Computed properties of MgRuO3 (C2/c)

This crystal was modelled from MgFeO3 (R-3) by replacing Fe by Ru, then relaxing it anew from a structure of space group C2/c.

The geometry is from PBE (VASP, 520 eV cutoff) under symmetry constraints. Single-point runs followed with r2SCAN+rVV10 (VASP). Values from the machine-learned potential MACE-MPA-0 follow a separate relaxation.

Computing times, on virtual CPUs of a shared server
Method | k-points | One run
PBE (VASP) | 5×5×5 | 4.7 min on 16 CPUs
r2SCAN+rVV10 (VASP) | 5×5×5 | 12 min on 16 CPUs
MACE-MPA-0 | n/a | under 1 s on 1 CPU
One run is the wall time to compute the 20-atom cell from scratch, at fixed geometry with those k-points, plus any analysis of its bands, orbitals and charges, which differs between methods.

A machine-learned potential finds that this structure, once disturbed, distorts and gains at least 35 meV per atom. The density of states is a broadened average over interpolated bands, and can be 20% or more from the value at the Fermi level itself. PBE often misses the gap of magnetic compounds like this one. Bulk MgRuO3 (C2/c) was computed with parallel spins. At its relaxed geometry under PBE, one antiparallel start ends within 15 meV per magnetic atom, so the true order is left open.

The crystal is monoclinic, C2/c (No. 15), with a = 9.976 Å, b = 8.963 Å, c = 5.290 Å, β = 96.8°. Its sites are O 8f (0.111, 0.092, 0.108), 8f (0.102, 0.239, 0.591), 8f (0.127, 0.407, 0.142); Mg 8f (0.313, 0.098, 0.198); Ru 4e (0, 0.081, 3/4), 4e (0, 0.267, 1/4).

Property | PBE | MACE-MPA-0 | r2SCAN+rVV10
Formation energy (eV/atom) | −1.563 | −1.687 | n/a
Spin moment per atom (μB) | 0.40 | n/a | 0.40
Volume per atom (Å³) | 11.74 | 11.82 | n/a
Density of states within 0.4 eV of E_F (states/eV per atom) | 0.44 | n/a | 0.31

It has no band gap in PBE, and the states at the Fermi level are mainly Ru d and O p.

At 0 K, MACE-MPA-0 finds it unstable against strain. In PBE another structure, of space group R-3, lies 60 meV/atom lower.